Crystal record: KRbNa2Cd2Te4 (C222)

This crystal was derived from RbNaCdTe2 (I-4m2) by replacing 50% of the Rb by K in an ordered pattern.

Method
Structure relaxed by r2SCAN in our DFT code. Also run on that structure: the hybrid HSE06 (VASP). Relaxed separately: PBEsol (our DFT code) and the machine-learned potential PET-OMAD-S.

Computing times, on virtual CPUs of a shared AMD EPYC server
Method | k-points | One run
r2SCAN (our DFT code) | 4×4×4 | 1.9 min on 1 CPU
PBEsol (our DFT code) | 4×4×4 | 59 s on 1 CPU
r2SCAN+D3(BJ) (our DFT code) | 4×4×4 | 60 s on 1 CPU
TASK (GPAW) | 4×4×4 | not given
B1WC (VASP) | 2×2×2 | not given
HSE06 (VASP) | 2×2×2 | not given
PET-OMAD-S | n/a | under 1 s on 1 CPU
One run is the wall time to compute the 10-atom cell from scratch, at fixed geometry with those k-points, plus any analysis of its bands, orbitals and charges, which differs between methods.

Spin-orbit coupling is left out of the properties listed below, though the crystal holds Te.

Structure
data_KRbNa2Cd2Te4
_symmetry_space_group_name_H-M 'C222'
_symmetry_Int_Tables_number 21
_cell_length_a 6.692
_cell_length_b 15.468
_cell_length_c 6.692
_cell_angle_alpha 90
_cell_angle_beta 90
_cell_angle_gamma 90
loop_
_atom_site_label
_atom_site_fract_x
_atom_site_fract_y
_atom_site_fract_z
Na1 0.25 0.25 0.25
K1 0 0 0
Rb1 0 0.5 0.5
Cd1 0.25 0.25 0.7497
Te1 0 0.3644 0
Te2 0 0.1354 0.5

Properties
Property | r2SCAN | HSE06 | PBEsol | PET-OMAD-S
Band gap (eV) | 1.53 | 1.81 | 0.96 | n/a
Formation energy (eV/atom) | −0.959 | n/a | −0.750 | −0.750
Volume per atom (Å³) | 34.63 | n/a | 33.13 | 33.11
Mean static permittivity | 14.5 | n/a | n/a | n/a
Bulk modulus (GPa) | n/a | n/a | 19 | 17
Harmonic-mean electron mass (m_e) | 0.187 | n/a | 0.140 | n/a

In r2SCAN the valence edge is mainly Te p. TASK in the program GPAW disagrees on the band gap, giving 2.33 eV.

Stability
At 0 K, r2SCAN finds no imaginary vibration at the zone centre.